Relaxed structures: VNi

In VNi, every Ni atom was replaced by Fe, Co or Pt. Each began in the structure of VNi, and the atoms and the lattice relaxed within its symmetry.

VNi (P4/nmm), relaxed in PBEsol (Quantum ESPRESSO):
{"group": "P4/nmm", "origin": 2, "cell": {"a": 2.937, "c": 5.395}, "sites": [["Ni", "2c", 0.25, 0.25, 0.3725], ["V", "2c", 0.25, 0.25, 0.8564]]}

VNi (P4/nmm), relaxed in LDA (GPAW):
{"group": "P4/nmm", "origin": 2, "cell": {"a": 2.914, "c": 5.328}, "sites": [["Ni", "2c", 0.25, 0.25, 0.3733], ["V", "2c", 0.25, 0.25, 0.8559]]}

VNi (P4/nmm), relaxed in r2SCAN-L (VASP):
{"group": "P4/nmm", "origin": 2, "cell": {"a": 2.96, "c": 5.462}, "sites": [["Ni", "2c", 0.25, 0.25, 0.3724], ["V", "2c", 0.25, 0.25, 0.8563]]}

VFe (P4/nmm), spin-polarized, relaxed in r2SCAN (VASP) (doubtful):
{"group": "P4/nmm", "origin": 2, "cell": {"a": 2.92, "c": 5.81}, "sites": [["Fe", "2c", 0.25, 0.25, 0.3776], ["V", "2c", 0.25, 0.25, 0.8652]]}

VFe (P4/nmm), spin-polarized, relaxed in PBEsol (Quantum ESPRESSO):
{"group": "P4/nmm", "origin": 2, "cell": {"a": 2.875, "c": 5.666}, "sites": [["Fe", "2c", 0.25, 0.25, 0.3751], ["V", "2c", 0.25, 0.25, 0.8628]]}

VFe (P4/nmm), spin-polarized, relaxed in r2SCAN-L (VASP) (doubtful):
{"group": "P4/nmm", "origin": 2, "cell": {"a": 2.918, "c": 5.755}, "sites": [["Fe", "2c", 0.25, 0.25, 0.3774], ["V", "2c", 0.25, 0.25, 0.8629]]}

VCo (P4/nmm), spin-polarized, relaxed in r2SCAN (VASP):
{"group": "P4/nmm", "origin": 2, "cell": {"a": 2.89, "c": 5.752}, "sites": [["Co", "2c", 0.25, 0.25, 0.3714], ["V", "2c", 0.25, 0.25, 0.8603]]}

VCo (P4/nmm), spin-polarized, relaxed in PBEsol (Quantum ESPRESSO):
{"group": "P4/nmm", "origin": 2, "cell": {"a": 2.868, "c": 5.591}, "sites": [["Co", "2c", 0.25, 0.25, 0.3646], ["V", "2c", 0.25, 0.25, 0.8581]]}

VCo (P4/nmm), spin-polarized, relaxed in r2SCAN-L (VASP):
{"group": "P4/nmm", "origin": 2, "cell": {"a": 2.897, "c": 5.711}, "sites": [["Co", "2c", 0.25, 0.25, 0.3686], ["V", "2c", 0.25, 0.25, 0.8591]]}

VPt (P4/nmm), relaxed in r2SCAN (VASP):
{"group": "P4/nmm", "origin": 2, "cell": {"a": 3.174, "c": 5.752}, "sites": [["Pt", "2c", 0.25, 0.25, 0.3481], ["V", "2c", 0.25, 0.25, 0.8658]]}

VPt (P4/nmm), relaxed in PBEsol (Quantum ESPRESSO):
{"group": "P4/nmm", "origin": 2, "cell": {"a": 3.164, "c": 5.648}, "sites": [["Pt", "2c", 0.25, 0.25, 0.3509], ["V", "2c", 0.25, 0.25, 0.8669]]}

VPt (P4/nmm), relaxed in LDA (GPAW):
{"group": "P4/nmm", "origin": 2, "cell": {"a": 3.146, "c": 5.599}, "sites": [["Pt", "2c", 0.25, 0.25, 0.3513], ["V", "2c", 0.25, 0.25, 0.8676]]}

VPt (P4/nmm), relaxed in r2SCAN-L (VASP):
{"group": "P4/nmm", "origin": 2, "cell": {"a": 3.181, "c": 5.802}, "sites": [["Pt", "2c", 0.25, 0.25, 0.3474], ["V", "2c", 0.25, 0.25, 0.8681]]}

VPt (P4/nmm), held on the lattice of VNi, relaxed in r2SCAN (VASP):
{"group": "P4/nmm", "origin": 2, "cell": {"a": 2.947, "c": 5.446}, "sites": [["Pt", "2c", 0.25, 0.25, 0.352], ["V", "2c", 0.25, 0.25, 0.8776]]}

VPt (P4/nmm), held on the lattice of VNi, relaxed in PBEsol (Quantum ESPRESSO):
{"group": "P4/nmm", "origin": 2, "cell": {"a": 2.937, "c": 5.395}, "sites": [["Pt", "2c", 0.25, 0.25, 0.3527], ["V", "2c", 0.25, 0.25, 0.8791]]}

VPt (P4/nmm), held on the lattice of VNi, relaxed in r2SCAN-L (VASP):
{"group": "P4/nmm", "origin": 2, "cell": {"a": 2.96, "c": 5.461}, "sites": [["Pt", "2c", 0.25, 0.25, 0.352], ["V", "2c", 0.25, 0.25, 0.8783]]}
